Relaxed structures: ZrSnS4

Films of ZrSnS4 with (100) faces were cut to different thicknesses. Each has the bulk's composition, and bare surfaces. Indices refer to the conventional cell of the ordered crystal (P21). The in-plane lattice was held at the bulk's, and all atoms relaxed.

ZrSnS4 (P21), relaxed in PBEsol:
{"group": "P2_1", "cell": {"a": 6.295, "b": 6.085, "c": 6.777, "beta": 97.7}, "sites": [["S", "2a", 0.0384, 0.297, 0.1334], ["S", "2a", 0.0882, 0.2133, 0.6495], ["S", "2a", 0.4186, 0.7239, 0.173], ["S", "2a", 0.4604, 0.7362, 0.6996], ["Sn", "2a", 0.2508, 0.4805, 0.437], ["Zr", "2a", 0.2847, 0.0491, 0.9731]]}

ZrSnS4 (P21), relaxed in r2SCAN+D3(BJ)-ATM:
{"group": "P2_1", "cell": {"a": 6.334, "b": 6.071, "c": 6.84, "beta": 97.82}, "sites": [["S", "2a", 0.0367, 0.2902, 0.1404], ["S", "2a", 0.0814, 0.227, 0.6533], ["S", "2a", 0.4138, 0.7178, 0.1638], ["S", "2a", 0.4609, 0.733, 0.6885], ["Sn", "2a", 0.2485, 0.481, 0.4333], ["Zr", "2a", 0.2811, 0.051, 0.9716]]}

ZrSnS4 (P21), relaxed in HSE06:
{"group": "P2_1", "cell": {"a": 6.329, "b": 6.08, "c": 6.837, "beta": 97.99}, "sites": [["S", "2a", 0.0384, 0.2948, 0.1396], ["S", "2a", 0.0821, 0.2236, 0.6528], ["S", "2a", 0.4153, 0.7176, 0.1633], ["S", "2a", 0.4625, 0.7329, 0.6879], ["Sn", "2a", 0.2487, 0.4797, 0.4353], ["Zr", "2a", 0.2817, 0.0514, 0.9732]]}

The (100) surface of ZrSnS4 (P21), 6.2 Å film, relaxed in r2SCAN:
12
Lattice="6.0978 0 0 0 6.8711 0 0 0 18.7577" pbc="T T F"
S 1.86 1.572 6.528
S 1.329 5.191 6.641
Sn 2.032 3.411 8.004
Zr 0.976 0.105 8.302
S 4.661 0.307 8.436
S 4.387 3.801 8.713
S 1.338 2.216 10.045
S 1.613 5.709 10.322
Zr 4.025 5.912 10.456
Sn 5.08 2.605 10.754
S 4.378 0.825 12.117
S 4.909 4.444 12.23

The (100) surface of ZrSnS4 (P21), 6.2 Å film, relaxed in PBEsol:
12
Lattice="6.0846 0 0 0 6.777 0 0 0 18.7577" pbc="T T F"
S 1.867 1.536 6.564
S 1.312 5.146 6.632
Sn 2.026 3.388 8.036
Zr 0.962 0.095 8.331
S 4.639 0.348 8.437
S 4.406 3.779 8.689
S 1.364 2.155 10.069
S 1.596 5.586 10.321
Zr 4.004 5.839 10.427
Sn 5.068 2.546 10.721
S 4.354 0.788 12.125
S 4.91 4.398 12.194

The (100) surface of ZrSnS4 (P21), 6.2 Å film, relaxed in r2SCAN+D3(BJ)-ATM:
12
Lattice="6.0707 0 0 0 6.8396 0 0 0 18.7577" pbc="T T F"
S 1.848 1.576 6.532
S 1.322 5.174 6.637
Sn 2.026 3.408 8.016
Zr 0.968 0.109 8.301
S 4.627 0.322 8.44
S 4.386 3.79 8.705
S 1.351 2.198 10.053
S 1.591 5.666 10.318
Zr 4.003 5.88 10.456
Sn 5.062 2.581 10.742
S 4.357 0.815 12.121
S 4.883 4.412 12.226

The (100) surface of ZrSnS4 (P21), 6.2 Å film, relaxed in HSE06:
12
Lattice="6.0811 0 0 0 6.8375 0 0 0 18.7577" pbc="T T F"
S 1.884 1.544 6.535
S 1.294 5.151 6.642
Sn 2.026 3.388 8
Zr 0.978 0.097 8.302
S 4.657 0.312 8.446
S 4.364 3.784 8.727
S 1.323 2.203 10.031
S 1.616 5.675 10.311
Zr 4.018 5.89 10.456
Sn 5.067 2.599 10.758
S 4.335 0.836 12.115
S 4.925 4.443 12.222

The (100) surface of ZrSnS4 (P21), 12.5 Å film, relaxed in r2SCAN:
24
Lattice="6.0978 0 0 0 6.8711 0 0 0 24.9961" pbc="T T F"
S 1.524 5.708 6.433
S 1.619 2.243 6.471
Zr 0.719 0.537 7.981
Sn 2.145 3.988 8.056
S 4.419 0.8 8.553
S 4.448 4.38 9.053
S 1.362 5.663 9.843
S 1.539 2.18 9.875
Zr 3.633 6.486 10.581
Sn 5.702 3.231 10.997
S 4.56 1.445 12.097
S 4.916 5.127 12.299
S 1.867 0.035 12.698
S 1.511 3.717 12.899
Sn 2.653 1.931 13.999
Zr 0.584 5.546 14.415
S 4.587 2.981 15.121
S 4.411 6.37 15.154
S 1.4 0.781 15.943
S 1.37 4.362 16.444
Sn 5.194 1.174 16.94
Zr 3.768 4.625 17.015
S 4.668 2.919 18.525
S 4.573 6.325 18.564

The (100) surface of ZrSnS4 (P21), 12.5 Å film, relaxed in PBEsol:
24
Lattice="6.0846 0 0 0 6.777 0 0 0 24.9961" pbc="T T F"
S 1.444 5.5 6.504
S 1.677 2.022 6.561
Zr 0.682 0.381 8.088
Sn 2.195 3.791 8.118
S 4.392 0.785 8.627
S 4.464 4.336 9.094
S 1.608 1.943 9.947
S 1.318 5.398 9.916
Zr 3.54 6.394 10.627
Sn 5.772 3.178 11.035
S 4.563 1.394 12.131
S 4.853 5.071 12.316
S 1.811 0.02 12.68
S 1.521 3.697 12.865
Sn 2.73 1.913 13.961
Zr 0.497 5.474 14.369
S 4.65 3.148 15.049
S 4.36 6.47 15.08
S 1.422 0.755 15.902
S 1.35 4.306 16.369
Sn 5.237 1.3 16.878
Zr 3.724 4.71 16.908
S 4.72 3.069 18.435
S 4.486 6.368 18.492

The (100) surface of ZrSnS4 (P21), 12.5 Å film, relaxed in r2SCAN+D3(BJ)-ATM:
24
Lattice="6.0707 0 0 0 6.8396 0 0 0 24.9961" pbc="T T F"
S 1.59 2.207 6.493
S 1.536 5.658 6.46
Zr 0.707 0.5 8.008
Sn 2.15 3.933 8.08
S 4.382 0.788 8.566
S 4.44 4.349 9.07
S 1.555 2.115 9.899
S 1.334 5.582 9.869
Zr 3.595 6.452 10.596
Sn 5.714 3.22 11.021
S 4.554 1.43 12.106
S 4.867 5.096 12.315
S 1.831 0.042 12.681
S 1.518 3.708 12.89
Sn 2.679 1.918 13.975
Zr 0.559 5.526 14.4
S 4.591 3.023 15.097
S 4.37 6.396 15.127
S 1.405 0.789 15.926
S 1.346 4.35 16.43
Sn 5.185 1.205 16.916
Zr 3.743 4.638 16.989
S 4.625 2.931 18.503
S 4.572 6.32 18.536

The (100) surface of ZrSnS4 (P21), 18.7 Å film, relaxed in r2SCAN:
36
Lattice="6.0978 0 0 0 6.8711 0 0 0 31.2344" pbc="T T F"
S 1.569 5.725 6.423
S 1.583 2.257 6.456
Zr 0.711 0.531 7.964
Sn 2.191 3.983 8.033
S 4.416 0.834 8.551
S 4.453 4.421 9.058
S 1.591 2.124 9.85
S 1.331 5.609 9.825
Zr 3.559 6.552 10.569
Sn 5.826 3.287 11.014
S 4.559 1.528 12.084
S 4.819 5.149 12.254
S 1.835 0.106 12.655
S 1.415 3.673 12.975
Sn 2.842 1.931 14.037
Zr 0.362 5.671 14.239
S 4.344 6.739 15.071
S 4.426 3.44 15.372
S 1.377 0.867 15.862
S 1.295 4.439 16.163
Zr 3.411 5.508 16.995
Sn 5.891 2.376 17.197
S 4.464 0.635 18.259
S 4.884 4.201 18.58
S 1.77 6.029 18.981
S 1.51 2.779 19.151
Sn 2.777 1.02 20.22
Zr 0.51 4.626 20.665
S 4.64 2.183 21.385
S 4.379 5.569 21.409
S 1.404 6.757 22.177
S 1.367 3.473 22.683
Sn 5.24 0.324 23.202
Zr 3.76 3.776 23.271
S 4.632 2.051 24.778
S 4.618 5.453 24.811

The (100) surface of ZrSnS4 (P21), 18.7 Å film, relaxed in PBEsol:
36
Lattice="6.0846 0 0 0 6.777 0 0 0 31.2344" pbc="T T F"
S 1.483 5.495 6.512
S 1.674 2.012 6.573
Zr 0.699 0.36 8.101
Sn 2.233 3.779 8.12
S 4.416 0.805 8.642
S 4.483 4.362 9.095
S 1.657 1.915 9.948
S 1.321 5.366 9.936
Zr 3.507 6.436 10.636
Sn 5.834 3.186 11.036
S 4.569 1.436 12.154
S 4.764 5.039 12.294
S 1.835 0.034 12.702
S 1.366 3.605 13.006
Sn 2.831 1.905 14.057
Zr 0.293 5.575 14.259
S 4.334 6.71 15.117
S 4.421 3.475 15.364
S 1.379 0.773 15.871
S 1.292 4.315 16.117
Zr 3.335 5.45 16.975
Sn 5.873 2.343 17.177
S 4.408 0.643 18.228
S 4.877 4.214 18.533
S 1.721 5.987 18.94
S 1.527 2.812 19.08
Sn 2.791 1.062 20.198
Zr 0.465 4.589 20.599
S 4.699 2.333 21.286
S 4.364 5.659 21.299
S 1.441 6.663 22.14
S 1.374 3.443 22.592
Sn 5.275 0.469 23.115
Zr 3.741 3.888 23.134
S 4.716 2.236 24.661
S 4.525 5.531 24.722

The (100) surface of ZrSnS4 (P21), 18.7 Å film, relaxed in r2SCAN+D3(BJ)-ATM:
36
Lattice="6.0707 0 0 0 6.8396 0 0 0 31.2344" pbc="T T F"
S 1.554 2.231 6.485
S 1.582 5.686 6.456
Zr 0.705 0.506 7.999
Sn 2.19 3.941 8.062
S 4.386 0.831 8.569
S 4.448 4.396 9.068
S 1.605 2.082 9.881
S 1.313 5.547 9.862
Zr 3.535 6.521 10.591
Sn 5.813 3.273 11.026
S 4.552 1.513 12.101
S 4.772 5.109 12.275
S 1.817 0.102 12.661
S 1.415 3.655 12.982
Sn 2.837 1.918 14.041
Zr 0.348 5.638 14.244
S 4.319 6.722 15.073
S 4.411 3.434 15.369
S 1.375 0.853 15.865
S 1.284 4.405 16.162
Zr 3.384 5.489 16.99
Sn 5.872 2.369 17.193
S 4.45 0.633 18.253
S 4.852 4.185 18.573
S 1.737 6.018 18.959
S 1.517 2.774 19.134
Sn 2.777 1.014 20.208
Zr 0.499 4.606 20.644
S 4.64 2.205 21.354
S 4.348 5.58 21.372
S 1.413 6.731 22.166
S 1.35 3.456 22.665
Sn 5.225 0.346 23.172
Zr 3.74 3.781 23.235
S 4.59 2.056 24.749
S 4.617 5.441 24.778

The (100) surface of ZrSnS4 (P21), 18.7 Å film, relaxed in HSE06:
36
Lattice="6.0811 0 0 0 6.8375 0 0 0 31.2344" pbc="T T F"
S 1.558 5.764 6.428
S 1.602 2.295 6.488
Zr 0.703 0.576 7.987
Sn 2.182 4.034 8.034
S 4.405 0.875 8.593
S 4.42 4.433 9.098
S 1.323 5.629 9.823
S 1.573 2.166 9.862
Zr 3.549 6.54 10.586
Sn 5.783 3.262 11.021
S 4.539 1.528 12.114
S 4.845 5.145 12.248
S 1.851 0.117 12.673
S 1.407 3.669 12.976
Sn 2.814 1.951 14.048
Zr 0.374 5.652 14.254
S 4.341 6.709 15.073
S 4.424 3.422 15.372
S 1.383 0.864 15.862
S 1.3 4.414 16.162
Zr 3.414 5.471 16.98
Sn 5.854 2.335 17.186
S 4.448 0.617 18.258
S 4.891 4.169 18.562
S 1.804 5.978 18.986
S 1.498 2.758 19.12
Sn 2.742 1.024 20.214
Zr 0.508 4.584 20.648
S 4.614 2.12 21.372
S 4.364 5.495 21.411
S 1.379 6.691 22.136
S 1.364 3.411 22.641
Sn 5.223 0.252 23.201
Zr 3.744 3.71 23.247
S 4.642 1.991 24.747
S 4.599 5.359 24.807
